Crystal record: Ba10AsP5 (Amm2)

This crystal was derived from Ba5As3 (P63/mcm) by replacing 83.3% of the As by P in an ordered pattern.

r2SCAN: meta-GGA DFT (VASP), gave the structure
PBEsol: plane-wave DFT (GPAW), relaxed for itself
PET-MAD-S 1.6: machine-learned potential, relaxed for itself

Computing times, on virtual CPUs of a shared Intel Xeon server
Method | k-points | One run
r2SCAN (VASP) | 4×4×4 | not given
r2SCAN (GPAW) | 4×4×4 | 4.7 min on 8 CPUs
PBEsol (GPAW) | 4×4×4 | 2.8 min on 6 CPUs
PET-MAD-S 1.6 | n/a | under 1 s on 1 CPU
One run is the wall time to compute the 16-atom cell from scratch, at fixed geometry with those k-points, plus any analysis of its bands, orbitals and charges, which differs between methods.

A machine-learned potential finds that this structure, once disturbed, distorts and gains at least 21 meV per atom. The formation energy's elemental references include orthorhombic P. The density of states is a broadened average over interpolated bands, and can be 20% or more from the value at the Fermi level itself. The k-mesh alone can make changes of about 3% in the density of states, so its trend here is hardly resolved.

Property | Method and value
Formation energy (eV/atom) | r2SCAN gives −1.153, PBEsol gives −0.953, PET-MAD-S 1.6 gives −1.188
Volume per atom (Å³) | r2SCAN gives 36.19, PBEsol gives 34.71, PET-MAD-S 1.6 gives 35.68
Density of states within 0.4 eV of E_F (states/eV per atom) | r2SCAN gives 0.34, PBEsol gives 0.42

It has no band gap in r2SCAN, and the states at the Fermi level are mainly Ba d and Ba p. OFR2 in the program VASP has no result, as it failed a test of convergence. The hybrid HSE06 in the program VASP has no result, as it failed a test of convergence.

At 0 K, PET-MAD-S 1.6 finds it unstable, with imaginary vibration at the zone centre (down to 26i cm⁻¹).

Orthorhombic, Amm2 (No. 38), with a = 7.703 Å, b = 16.158 Å, c = 9.303 Å
P 4d (0, 0.3040, 0.304), 4e (1/2, 0.1960, 0.197), 2a (0, 0, 0.391)
As 2b (1/2, 0, 0.609)
Ba 8f (0.249, 0.1678, 0.499), 4d (0, 0.1309, 0.131), 4e (1/2, 0.3671, 0.371), 2a (0, 0, 0.737), 2b (1/2, 0, 0.258)